Computed properties of Lu3Sb3TeO12 (P1)

Lu3Sb3TeO12 was built from Bi6TeO12 (R-3) by replacing Bi by Sb, then replacing 50% of the Sb by Lu in an ordered pattern.

Method
Structure relaxed by HSE06+D3 in the program VASP. Relaxed separately: r2SCAN+D3(BJ) (VASP).

Computing times, on virtual CPUs of a shared Intel Xeon server
Method | k-points | One run
HSE06+D3 (VASP) | 2×2×2 | 11 min on 16 CPUs
r2SCAN+D3(BJ) (VASP) | 3×3×3 | 5.6 min on 4 CPUs
r2SCAN+rVV10 (VASP) | 3×3×3 | 14 min on 2 CPUs
HSE12s (VASP) | 2×2×2 | 5.8 min on 16 CPUs
One run is the wall time to compute the 19-atom cell from scratch, at fixed geometry with those k-points, plus any analysis of its bands, orbitals and charges, which differs between methods. Semilocal runs correct the energies, forces and stresses of HSE06+D3 (VASP) for a coarse k-mesh, and a single run's time leaves them out.

Spin-orbit coupling is left out of the properties listed below, though the crystal holds Sb and Te. HSE06+D3 (VASP): In tests on layered crystals, this functional mostly had a layer's own lattice within 1%, but put the layers 2 to 3% too far apart. The HSE06+D3 k-mesh is coarse, which can put its gap about 0.1 eV off.

Properties
Band gap (eV): HSE06+D3 gives 3.29, r2SCAN+D3(BJ) gives 2.44
Formation energy (eV/atom): r2SCAN+D3(BJ) gives −2.389
Volume per atom (Å³): HSE06+D3 gives 13.51, r2SCAN+D3(BJ) gives 13.45
Harmonic-mean electron mass (m_e): r2SCAN+D3(BJ) gives 1.209

In HSE06+D3 the gap is indirect; the valence edge is mainly O p and Sb s. Rev-vdW-DF2 in the program VASP disagrees on the band gap, giving 1.59 eV.

Stability
At 0 K, the machine-learned potential MACE-MPA-0+D3(BJ) finds no imaginary vibration at the zone centre. Its HSE06+D3 energy of mixing from Sb6TeO12 and Lu6TeO12 in the R-3 structure is +45 meV/atom.

Structure
The crystal is triclinic (P1). Its primitive cell in POSCAR format:
Lu3Sb3TeO12
1.0
4.7239 2.993 3.0622
-4.8102 3.1385 3.0598
0.0858 -5.9298 2.8619
O Te Sb Lu
12 1 3 3
Direct
0.9034 0.0324 0.7013
0.0918 0.0225 0.2906
0.7062 0.9561 0.0058
0.2998 0.0533 0.982
0.0343 0.7119 0.8994
0.9682 0.3112 0.0701
0.388 0.5514 0.1592
0.583 0.4271 0.847
0.1915 0.4404 0.5671
0.7841 0.5424 0.4414
0.5635 0.1872 0.4347
0.4529 0.782 0.5699
0.0036 0.0069 0.9955
0.6926 0.821 0.4228
0.3225 0.1662 0.5776
0.1571 0.5982 0.3204
0.4048 0.7095 0.8751
0.6002 0.2892 0.1353
0.8526 0.3909 0.7043